Computed properties of TiTaAl2 (P3m1)

This crystal was modelled from TiNbAl2 (P3m1; itself made from Ti by substitution) by replacing Nb by Ta.

Structure relaxed by PBE in the program VASP. Relaxed separately: the machine-learned potential PET-MAD-S 1.6.

Computing times, on virtual CPUs of a shared server
Method | k-points | One run
PBE (VASP) | 12×12×1 | 3.3 min on 1 CPU
PET-MAD-S 1.6 | n/a | under 1 s on 1 CPU
One run is the wall time to compute the 12-atom cell from scratch, at fixed geometry with those k-points, plus any analysis of its bands, orbitals and charges, which differs between methods.

A machine-learned potential finds that this structure, once disturbed, distorts and gains at least 11 meV per atom. The density of states is a broadened average over interpolated bands, and can be 20% or more from the value at the Fermi level itself.

Formation energy (eV/atom): PBE gives −0.058, PET-MAD-S 1.6 gives −0.099
Volume per atom (Å³): PBE gives 17.16, PET-MAD-S 1.6 gives 16.80
Density of states within 0.4 eV of E_F (states/eV per atom): PBE gives 0.84

It has no band gap in PBE, and the states at the Fermi level are mainly Ti d and Ta d.

At 0 K, PET-MAD-S 1.6 finds it unstable against strain.

The crystal is trigonal (P3m1). Its primitive cell in POSCAR format:
TiTaAl2
1.0
2.9403 0 0
-1.4702 2.5464 0
0 0 27.4997
Al Ti Ta
6 3 3
Direct
0.6667 0.3333 0.0392
0 0 0.1212
0.6667 0.3333 0.2029
0.6667 0.3333 0.5467
0 0 0.794
0.6667 0.3333 0.8752
0.6667 0.3333 0.374
0 0 0.6302
0.6667 0.3333 0.7116
0 0 0.2856
0 0 0.4619
0 0 0.9575